Relaxed structures: SrCaTi2O6

Hydrostatic pressure was applied to SrCaTi2O6. The atoms and the lattice relaxed at each pressure.

SrCaTi2O6 (I-42m), at 2 GPa, relaxed in PBEsol (Quantum ESPRESSO):
{"group": "I-42m", "cell": {"a": 5.378, "c": 7.778}, "sites": [["Ca", "2b", 0, 0, 0.5], ["O", "4c", 0, 0.5, 0], ["O", "8i", 0.2009, 0.2009, 0.7397], ["Sr", "2a", 0, 0, 0], ["Ti", "4d", 0, 0.5, 0.25]]}

SrCaTi2O6 (I-42m), at 4 GPa, relaxed in PBEsol (Quantum ESPRESSO):
{"group": "I-42m", "cell": {"a": 5.357, "c": 7.759}, "sites": [["Ca", "2b", 0, 0, 0.5], ["O", "4c", 0, 0.5, 0], ["O", "8i", 0.2, 0.2, 0.7395], ["Sr", "2a", 0, 0, 0], ["Ti", "4d", 0, 0.5, 0.25]]}

SrCaTi2O6 (I-42m), at 6 GPa, relaxed in PBEsol (Quantum ESPRESSO):
{"group": "I-42m", "cell": {"a": 5.336, "c": 7.741}, "sites": [["Ca", "2b", 0, 0, 0.5], ["O", "4c", 0, 0.5, 0], ["O", "8i", 0.1991, 0.1991, 0.7393], ["Sr", "2a", 0, 0, 0], ["Ti", "4d", 0, 0.5, 0.25]]}
